Computed properties of Sb4S3Se3 (Pm)

The starting structure is that of Sb2Se3 (Pnma), with half of the Se replaced by S in one ordered arrangement.

PBE+D3(BJ): plane-wave DFT (VASP), gave the structure
PET-OMAD-S+D3(BJ): machine-learned potential, relaxed for itself

Computing times, on virtual CPUs of a shared server
Method | k-points | One run
PBE+D3(BJ) (VASP) | 2×6×2 | 5.2 min on 2 CPUs
PET-OMAD-S+D3(BJ) | n/a | under 1 s on 1 CPU
One run is the wall time to compute the 20-atom cell from scratch, at fixed geometry with those k-points, plus any analysis of its bands, orbitals and charges, which differs between methods.

The formation energy's elemental references include the S8 molecule.

Property | PBE+D3(BJ) | PET-OMAD-S+D3(BJ)
Band gap (eV) | 0.89 | n/a
Formation energy (eV/atom) | −0.319 | −0.331
Volume per atom (Å³) | 24.84 | 23.14
Bulk modulus (GPa) | n/a | 43

In PBE+D3(BJ) the gap is nearly direct; the valence edge is mainly Se p and S p.

The measured band gap is 1.31 eV (Yang et al., 2015; the middle of 3 reports; on samples of about this composition whose sites are disordered), while PBE+D3(BJ) gives 0.89 eV.

At 0 K, PET-OMAD-S+D3(BJ) finds no imaginary vibration in a supercell of 80 atoms.

The crystal is monoclinic (Pm). Its primitive cell in extended XYZ format, in Å:
20
Lattice="11.1355 0 -0.001 0 3.9145 0 -0.1907 0 11.3971" pbc="T T T"
S 6.796 0 5.171
S 8.974 1.957 2.39
S 3.313 0 3.315
S 10.358 0 6.979
S 0.517 1.957 4.231
S 4.804 1.957 9.997
Se 9.457 0 10.737
Se 1.484 1.957 0.624
Se 3.905 1.957 6.412
Se 2.091 0 8.842
Se 7.719 1.957 8.169
Se 6.158 0 1.572
Sb 10.705 0 1.763
Sb 0.283 1.957 9.58
Sb 5.021 1.957 4.025
Sb 5.869 0 7.491
Sb 7.525 1.957 0.279
Sb 3.581 0 11.16
Sb 1.768 0 5.381
Sb 9.121 1.957 5.843